Relaxed structures: K2Ag2SeTe

In K2Ag2SeTe, every K atom was replaced by Li, Na or Rb. Each began in the structure of K2Ag2SeTe, and the atoms and the lattice relaxed within its symmetry.

K2Ag2SeTe (P-6m2), relaxed in PBEsol (VASP):
{"group": "P-6m2", "cell": {"a": 4.611, "c": 9.401}, "sites": [["Ag", "1c", "1/3", "2/3", 0], ["Ag", "1f", "2/3", "1/3", 0.5], ["K", "2g", 0, 0, 0.2388], ["Se", "1e", "2/3", "1/3", 0], ["Te", "1d", "1/3", "2/3", 0.5]]}

K2Ag2SeTe (P-6m2), relaxed in N12 (VASP):
{"group": "P-6m2", "cell": {"a": 4.646, "c": 9.541}, "sites": [["Ag", "1c", "1/3", "2/3", 0], ["Ag", "1f", "2/3", "1/3", 0.5], ["K", "2g", 0, 0, 0.2386], ["Se", "1e", "2/3", "1/3", 0], ["Te", "1d", "1/3", "2/3", 0.5]]}

K2Ag2SeTe (P-6m2), relaxed in LDA (SIESTA):
{"group": "P-6m2", "cell": {"a": 4.605, "c": 8.815}, "sites": [["Ag", "1c", "1/3", "2/3", 0], ["Ag", "1f", "2/3", "1/3", 0.5], ["K", "2g", 0, 0, 0.2391], ["Se", "1e", "2/3", "1/3", 0], ["Te", "1d", "1/3", "2/3", 0.5]]}

Li2Ag2SeTe (P-6m2), unstable to distortion according to a learned potential, relaxed in PBEsol (VASP):
{"group": "P-6m2", "cell": {"a": 4.584, "c": 6.644}, "sites": [["Ag", "1c", "1/3", "2/3", 0], ["Ag", "1f", "2/3", "1/3", 0.5], ["Li", "2g", 0, 0, 0.238], ["Se", "1e", "2/3", "1/3", 0], ["Te", "1d", "1/3", "2/3", 0.5]]}

Li2Ag2SeTe (P-6m2), unstable to distortion according to a learned potential, relaxed in N12 (VASP):
{"group": "P-6m2", "cell": {"a": 4.591, "c": 6.75}, "sites": [["Ag", "1c", "1/3", "2/3", 0], ["Ag", "1f", "2/3", "1/3", 0.5], ["Li", "2g", 0, 0, 0.2374], ["Se", "1e", "2/3", "1/3", 0], ["Te", "1d", "1/3", "2/3", 0.5]]}

Li2Ag2SeTe (P-6m2), unstable to distortion according to a learned potential, relaxed in LDA (SIESTA) (doubtful: it relaxed to a cell whose proportions differ from the given one's by over 8%):
{"group": "P-6m2", "cell": {"a": 4.617, "c": 6.272}, "sites": [["Ag", "1c", "1/3", "2/3", 0], ["Ag", "1f", "2/3", "1/3", 0.5], ["Li", "2g", 0, 0, 0.2397], ["Se", "1e", "2/3", "1/3", 0], ["Te", "1d", "1/3", "2/3", 0.5]]}

Na2Ag2SeTe (P-6m2), unstable to distortion according to a learned potential, relaxed in PBEsol (VASP):
{"group": "P-6m2", "cell": {"a": 4.592, "c": 7.784}, "sites": [["Ag", "1c", "1/3", "2/3", 0], ["Ag", "1f", "2/3", "1/3", 0.5], ["Na", "2g", 0, 0, 0.2373], ["Se", "1e", "2/3", "1/3", 0], ["Te", "1d", "1/3", "2/3", 0.5]]}

Na2Ag2SeTe (P-6m2), unstable to distortion according to a learned potential, relaxed in N12 (VASP):
{"group": "P-6m2", "cell": {"a": 4.611, "c": 7.895}, "sites": [["Ag", "1c", "1/3", "2/3", 0], ["Ag", "1f", "2/3", "1/3", 0.5], ["Na", "2g", 0, 0, 0.2373], ["Se", "1e", "2/3", "1/3", 0], ["Te", "1d", "1/3", "2/3", 0.5]]}

Na2Ag2SeTe (P-6m2), unstable to distortion according to a learned potential, relaxed in LDA (SIESTA):
{"group": "P-6m2", "cell": {"a": 4.612, "c": 7.206}, "sites": [["Ag", "1c", "1/3", "2/3", 0], ["Ag", "1f", "2/3", "1/3", 0.5], ["Na", "2g", 0, 0, 0.2375], ["Se", "1e", "2/3", "1/3", 0], ["Te", "1d", "1/3", "2/3", 0.5]]}

Rb2Ag2SeTe (P-6m2), relaxed in r2SCAN (VASP):
{"group": "P-6m2", "cell": {"a": 4.702, "c": 10.076}, "sites": [["Ag", "1c", "1/3", "2/3", 0], ["Ag", "1f", "2/3", "1/3", 0.5], ["Rb", "2g", 0, 0, 0.2398], ["Se", "1e", "2/3", "1/3", 0], ["Te", "1d", "1/3", "2/3", 0.5]]}

Rb2Ag2SeTe (P-6m2), relaxed in PBEsol (VASP):
{"group": "P-6m2", "cell": {"a": 4.63, "c": 10.06}, "sites": [["Ag", "1c", "1/3", "2/3", 0], ["Ag", "1f", "2/3", "1/3", 0.5], ["Rb", "2g", 0, 0, 0.2393], ["Se", "1e", "2/3", "1/3", 0], ["Te", "1d", "1/3", "2/3", 0.5]]}

Rb2Ag2SeTe (P-6m2), relaxed in N12 (VASP):
{"group": "P-6m2", "cell": {"a": 4.672, "c": 10.218}, "sites": [["Ag", "1c", "1/3", "2/3", 0], ["Ag", "1f", "2/3", "1/3", 0.5], ["Rb", "2g", 0, 0, 0.2396], ["Se", "1e", "2/3", "1/3", 0], ["Te", "1d", "1/3", "2/3", 0.5]]}

Rb2Ag2SeTe (P-6m2), relaxed in LDA (SIESTA):
{"group": "P-6m2", "cell": {"a": 4.621, "c": 9.562}, "sites": [["Ag", "1c", "1/3", "2/3", 0], ["Ag", "1f", "2/3", "1/3", 0.5], ["Rb", "2g", 0, 0, 0.2391], ["Se", "1e", "2/3", "1/3", 0], ["Te", "1d", "1/3", "2/3", 0.5]]}

Rb2Ag2SeTe (P-6m2), held on the lattice of K2Ag2SeTe, relaxed in r2SCAN (VASP) (doubtful):
{"group": "P-6m2", "cell": {"a": 4.678, "c": 9.353}, "sites": [["Ag", "1c", "1/3", "2/3", 0], ["Ag", "1f", "2/3", "1/3", 0.5], ["Rb", "2g", 0, 0, 0.2389], ["Se", "1e", "2/3", "1/3", 0], ["Te", "1d", "1/3", "2/3", 0.5]]}

Rb2Ag2SeTe (P-6m2), held on the lattice of K2Ag2SeTe, relaxed in PBEsol (VASP):
{"group": "P-6m2", "cell": {"a": 4.611, "c": 9.401}, "sites": [["Ag", "1c", "1/3", "2/3", 0], ["Ag", "1f", "2/3", "1/3", 0.5], ["Rb", "2g", 0, 0, 0.239], ["Se", "1e", "2/3", "1/3", 0], ["Te", "1d", "1/3", "2/3", 0.5]]}

Rb2Ag2SeTe (P-6m2), held on the lattice of K2Ag2SeTe, relaxed in N12 (VASP):
{"group": "P-6m2", "cell": {"a": 4.646, "c": 9.541}, "sites": [["Ag", "1c", "1/3", "2/3", 0], ["Ag", "1f", "2/3", "1/3", 0.5], ["Rb", "2g", 0, 0, 0.2397], ["Se", "1e", "2/3", "1/3", 0], ["Te", "1d", "1/3", "2/3", 0.5]]}

Rb2Ag2SeTe (P-6m2), held on the lattice of K2Ag2SeTe, relaxed in LDA (SIESTA):
{"group": "P-6m2", "cell": {"a": 4.605, "c": 8.817}, "sites": [["Ag", "1c", "1/3", "2/3", 0], ["Ag", "1f", "2/3", "1/3", 0.5], ["Rb", "2g", 0, 0, 0.2389], ["Se", "1e", "2/3", "1/3", 0], ["Te", "1d", "1/3", "2/3", 0.5]]}
